Crystal record: Fe2Ta2TeSe5 (Pm)

This crystal was built from FeTaTe3 (P21/m) by replacing 83.3% of the Te by Se in an ordered pattern.

How was it computed?
We optimised the atoms and lattice with plane-wave r2SCAN+D3(BJ) in our DFT code, keeping the symmetry. For comparison we relaxed it with the hybrid HSE06+D3(BJ) (our DFT code).

Computing times, on virtual CPUs of a shared AMD EPYC server
Method | k-points | One run
r2SCAN+D3(BJ) (our DFT code) | 4×8×3 | 2.4 min on 2 CPUs
r2SCAN (VASP) | 4×8×3 | not given
HSE06+D3(BJ) (our DFT code) | 4×8×3 | 4.2 min on 8 CPUs
PBEsol+DMFT (w2dynamics) | 10×6×4 | not given
One run is the wall time to compute the 10-atom cell from scratch, at fixed geometry with those k-points, plus any analysis of its bands, orbitals and charges, which differs between methods. DMFT's k-points and times are for primitive cells, which can have fewer atoms, and one run covers its bands and all the iterations of its loop.

r2SCAN+D3(BJ) tends to overstate a metal's moments. HSE06+D3(BJ) (our DFT code): In tests on layered crystals, this functional made a layer's own lattice about 1% too small, and put the layers about 3% too close. HSE06+D3(BJ) tends to make a metal's bands too wide and its moments too large, so a GGA is often nearer to measurement. Bulk Fe2Ta2TeSe5 was computed with parallel spins. At its relaxed geometry under rVV10, the lower of two antiparallel starts ends about 35 meV per magnetic atom lower, so the moment, gap and stability given are not the ground state's. That test may not hold for r2SCAN+D3(BJ), which finds much larger moments.

Where are the atoms?
data_Fe2Ta2TeSe5
_symmetry_space_group_name_H-M 'Pm'
_symmetry_Int_Tables_number 6
_cell_length_a 7.123
_cell_length_b 3.547
_cell_length_c 9.591
_cell_angle_alpha 90
_cell_angle_beta 108.37
_cell_angle_gamma 90
loop_
_atom_site_label
_atom_site_fract_x
_atom_site_fract_y
_atom_site_fract_z
Fe1 0.6502 0 0.5931
Fe2 0.3552 0.5 0.4049
Se1 0.5259 0 0.3186
Se2 0.4769 0.5 0.6792
Se3 0.9983 0 0.6789
Te1 0.9856 0.5 0.3368
Se4 0.7824 0 0.9925
Se5 0.2233 0.5 0.0043
Ta1 0.1484 0 0.1784
Ta2 0.8537 0.5 0.8133

What does the calculation predict?
Property | Method and value
Formation energy (eV/atom) | r2SCAN+D3(BJ) gives −0.609, HSE06+D3(BJ) gives −0.648
Spin moment per atom (μB) | r2SCAN+D3(BJ) gives 0.58, HSE06+D3(BJ) gives 0.58
Volume per atom (Å³) | r2SCAN+D3(BJ) gives 22.99, HSE06+D3(BJ) gives 21.49

It has no band gap in r2SCAN+D3(BJ), and the states at the Fermi level are mainly Fe d, Ta d and Se p. It has none in HSE06+D3(BJ) either. rVV10 in our DFT code disagrees on the spin moment per atom, giving 0.34 μB. Dynamical mean-field theory (PBEsol+DMFT in w2dynamics; U = 6.6 eV and J = 0.82 eV on Fe d; a static U of 3 eV on Se p and 2 eV on Te p) describes the paramagnet at 600 K. Such results depend on U and J, and some true Mott insulators stay metals. The paramagnet is a bad metal, in which d electrons of Fe scatter too strongly to form quasiparticles, so it has no mass enhancement. It has unscreened d moments of up to 2.5 μB.

What is known of its stability?
At 0 K, r2SCAN+D3(BJ) finds no imaginary vibration at the zone centre. Its r2SCAN+D3(BJ) energy of mixing from FeTaTe3 and FeTaSe3 in the P21/m structure is +3 meV/atom.